Relaxed structures: AgSO4

In AgSO4, one S atom in 6 was replaced by P, Cl or Br. All runs used one cell of 36 atoms, in which the atoms and the lattice relaxed.

P substituting for S in AgSO4 (P-1), 1 in 6, relaxed in r2SCAN:
36
Lattice="-6.4613 -4.3429 0.0216 -0.9591 -2.3319 7.8248 -7.6991 4.6092 -0.0642" pbc="T T T"
O -6.793 -2.45 0.826
O -5.05 2.007 0.79
O -9.705 2.074 0.807
O -10.198 -0.559 1.797
O -5.561 -0.619 1.8
O -0.694 -0.765 1.861
S -10.685 -1.96 1.988
S -5.996 -2.031 2.012
S -8.882 2.448 1.994
O -9.57 -2.928 2.082
O -4.842 -2.946 2.13
O -7.764 1.479 2.076
O -6.815 -2.008 3.238
O -11.475 -1.899 3.23
O -9.668 2.493 3.23
Ag -8.471 -3.284 3.899
Ag -6.657 1.169 3.891
Ag -3.741 -3.231 3.992
O -3.59 -0.185 4.497
O -8.364 -0.049 4.528
O -5.404 -4.564 4.57
O -7.343 -3.587 5.706
O -10.27 0.931 5.723
O -5.599 0.911 5.653
S -6.215 -4.543 5.794
P -4.438 -0.088 5.77
S -9.145 -0.021 5.777
O -14.387 -1.337 5.909
O -4.888 -1.557 5.975
O -9.619 -1.432 5.951
O -5.415 -4.173 6.996
O -10.091 -4.005 7.04
O -8.306 0.333 6.954
Ag -10.39 -2.154 7.791
Ag -5.695 -2.234 7.77
Ag -8.633 2.259 7.759

P substituting for S in AgSO4 (P-1), 1 in 6, relaxed in PBEsol:
36
Lattice="-6.454 -4.3574 0.0049 -0.9464 -2.3271 7.7735 -7.7919 4.7754 -0.0353" pbc="T T T"
O -6.808 -2.487 0.808
O -5.098 2.032 0.781
O -9.787 2.158 0.814
O -0.716 -0.791 1.824
O -5.634 -0.584 1.756
O -10.29 -0.486 1.765
S -6.025 -2.014 1.994
S -10.739 -1.906 1.969
S -8.971 2.573 2.002
O -9.597 -2.853 2.085
O -4.841 -2.898 2.14
O -7.831 1.618 2.104
O -6.861 -1.974 3.22
O -11.547 -1.833 3.211
O -9.771 2.638 3.241
Ag -8.486 -3.238 3.867
Ag -6.712 1.273 3.878
Ag -3.729 -3.224 3.962
O -5.366 -4.536 4.528
O -3.594 -0.113 4.471
O -8.399 0.084 4.504
O -7.351 -3.573 5.642
O -5.645 0.975 5.61
P -4.455 0 5.746
O -10.344 1.063 5.679
S -6.196 -4.508 5.751
S -9.195 0.128 5.756
O -9.636 -1.299 5.946
O -14.422 -1.155 5.908
O -4.865 -1.488 5.971
O -8.365 0.526 6.935
O -5.412 -4.099 6.961
O -10.11 -3.886 6.998
Ag -5.71 -2.181 7.724
Ag -10.433 -2.049 7.748
Ag -8.713 2.43 7.736

Cl substituting for S in AgSO4 (P-1), 1 in 6, relaxed in r2SCAN:
36
Lattice="-6.5966 -4.4024 0.0227 -1.0097 -2.3206 7.9888 -7.6608 4.3771 -0.0693" pbc="T T T"
Ag -6.616 -4.379 0.036
Ag -9.518 0.018 0.001
Ag -4.739 -0.046 0.034
O -4.961 1.93 0.818
O -9.861 2.02 0.806
O -6.834 -2.44 0.876
O -5.452 -0.765 1.939
O -10.271 -0.741 1.915
O -0.804 -0.667 1.9
O -7.936 1.321 2.049
S -9.019 2.325 1.984
O -4.935 -3.166 2.135
O -9.658 -3.107 2.148
S -10.774 -2.135 2.062
S -6.001 -2.142 2.078
O -11.604 -2.148 3.276
O -6.795 -2.094 3.314
O -2.146 -2.013 3.301
Ag -11.427 0.922 3.875
Ag -6.782 1.093 3.919
Ag -8.485 -3.356 3.967
O -13.157 -0.327 4.635
O -3.747 -0.215 4.644
O -8.381 -0.252 4.688
O -10.339 0.762 5.744
O -7.394 -3.652 5.837
S -6.293 -4.637 5.94
S -9.235 -0.217 5.884
Cl -4.481 -0.241 5.884
O -5.539 0.753 5.883
O -5.049 -1.581 6.012
O -14.485 -1.648 6.068
O -9.745 -1.602 6.068
O -10.202 -4.388 7.04
O -5.465 -4.283 7.119
O -8.464 0.149 7.111

Cl substituting for S in AgSO4 (P-1), 1 in 6, relaxed in PBEsol:
36
Lattice="-6.5802 -4.4156 -0.0031 -0.9638 -2.3462 7.9094 -7.7954 4.62 -0.0732" pbc="T T T"
Ag -6.604 -4.389 0.012
Ag -4.777 0.03 0.026
Ag -9.592 0.17 -0.024
O -6.835 -2.469 0.848
O -5.029 1.981 0.807
O -9.972 2.135 0.771
O -10.378 -0.621 1.841
O -5.489 -0.735 1.897
O -0.876 -0.692 1.856
S -10.831 -2.037 2.021
S -9.153 2.511 1.956
O -4.921 -3.142 2.132
O -9.679 -2.977 2.129
S -6.01 -2.129 2.053
O -8.023 1.552 2.056
O -11.668 -2.039 3.243
O -6.818 -2.067 3.292
O -2.173 -2.067 3.274
Ag -11.539 1.142 3.823
Ag -8.491 -3.313 3.895
Ag -6.85 1.26 3.879
O -13.222 -0.086 4.541
O -8.42 -0.07 4.607
O -3.737 -0.11 4.578
O -10.428 0.916 5.642
O -7.385 -3.679 5.714
Cl -4.492 -0.123 5.818
S -9.287 -0.031 5.806
O -5.591 0.836 5.78
S -6.244 -4.624 5.85
O -5.005 -1.491 5.978
O -14.514 -1.416 6.002
O -9.746 -1.439 6.013
O -10.212 -4.214 6.955
O -5.43 -4.201 7.026
O -8.533 0.388 7.034

Br substituting for S in AgSO4 (P-1), 1 in 6, relaxed in r2SCAN:
36
Lattice="-6.6048 -4.4138 0.0339 -1.0056 -2.3541 8.0238 -7.7228 4.4653 -0.0762" pbc="T T T"
Ag -4.735 -0.088 0.041
Ag -9.57 0.112 0.027
Ag -6.656 -4.379 0.062
O -4.966 1.914 0.796
O -9.932 2.086 0.811
O -6.843 -2.433 0.921
O -10.376 -0.686 1.892
O -0.843 -0.682 1.929
O -5.402 -0.786 1.956
O -7.989 1.401 2.036
S -9.09 2.389 1.997
O -9.644 -3.017 2.148
S -10.81 -2.107 2.05
S -5.991 -2.144 2.107
O -4.959 -3.2 2.174
O -11.642 -2.139 3.26
O -2.15 -2.087 3.321
O -6.777 -2.055 3.351
Ag -11.507 0.937 3.898
Ag -6.87 1.175 3.923
Ag -8.462 -3.31 3.956
O -3.632 -0.164 4.525
O -13.234 -0.331 4.659
O -8.45 -0.22 4.721
O -7.384 -3.665 5.833
O -10.418 0.786 5.769
S -9.299 -0.174 5.921
Br -4.483 -0.186 5.907
O -5.696 0.906 5.891
S -6.325 -4.692 5.96
O -5.069 -1.71 6.072
O -14.633 -1.589 6.088
O -9.794 -1.565 6.127
O -5.498 -4.36 7.149
O -8.533 0.215 7.14
O -10.127 -4.276 7.228

Br substituting for S in AgSO4 (P-1), 1 in 6, relaxed in PBEsol:
36
Lattice="-6.5827 -4.4277 0.0249 -0.9831 -2.3744 7.9395 -7.8651 4.731 -0.0482" pbc="T T T"
Ag -4.78 -0.019 0.04
Ag -9.664 0.288 0.037
Ag -6.626 -4.393 0.056
O -5.061 1.953 0.798
O -10.05 2.218 0.814
O -6.838 -2.466 0.9
O -10.526 -0.557 1.824
O -5.432 -0.759 1.923
O -0.914 -0.713 1.887
S -10.883 -2.005 2.025
S -9.239 2.598 2.012
O -9.664 -2.858 2.129
S -5.998 -2.133 2.092
O -8.097 1.648 2.099
O -4.94 -3.179 2.182
O -2.192 -2.128 3.299
O -11.703 -2.032 3.255
O -6.8 -2.037 3.335
Ag -8.475 -3.283 3.867
Ag -11.636 1.2 3.894
Ag -6.956 1.364 3.924
O -3.58 -0.03 4.484
O -13.295 -0.068 4.609
O -8.523 -0.013 4.675
O -7.385 -3.701 5.698
O -10.525 0.984 5.713
Br -4.521 -0.048 5.849
O -5.781 1.026 5.786
S -6.28 -4.68 5.871
S -9.379 0.045 5.883
O -5.053 -1.614 6.112
O -9.836 -1.364 6.111
O -14.661 -1.34 6.059
O -5.479 -4.271 7.067
O -8.62 0.479 7.098
O -10.182 -4.044 7.187
